Relaxed structures: Sn2S3Se

The S and Se atoms of Sn2S3Se were arranged in different patterns on the sites that they share. All patterns used one cell of 12 atoms with 8 of these sites, and the atoms and the lattice relaxed.

Sn2S3Se (Pm), relaxed in PBE+D3(BJ) (GPAW):
{"group": "Pm", "cell": {"a": 5.854, "b": 3.708, "c": 6.413, "beta": 90.03}, "sites": [["S", "1a", 0.7495, 0, 0.3294], ["S", "1b", 0.2521, 0.5, 0.1664], ["S", "1b", 0.7521, 0.5, 0.8324], ["Se", "1a", 0.2785, 0, 0.6631], ["Sn", "1a", 0.0044, 0, 0.9996], ["Sn", "1b", 0.9995, 0.5, 0.4961]]}

Sn2S3Se (P2/m), relaxed in PBE+D3(BJ) (GPAW):
{"group": "P2/m", "cell": {"a": 6.412, "b": 3.708, "c": 11.704, "beta": 90.28}, "sites": [["S", "2m", 0.1645, 0, 0.381], ["S", "2n", 0.3301, 0.5, 0.1311], ["S", "2n", 0.3339, 0.5, 0.6189], ["Se", "2m", 0.1714, 0, 0.8836], ["Sn", "2m", 0.496, 0, 0.2563], ["Sn", "2n", 0.0012, 0.5, 0.7446]]}
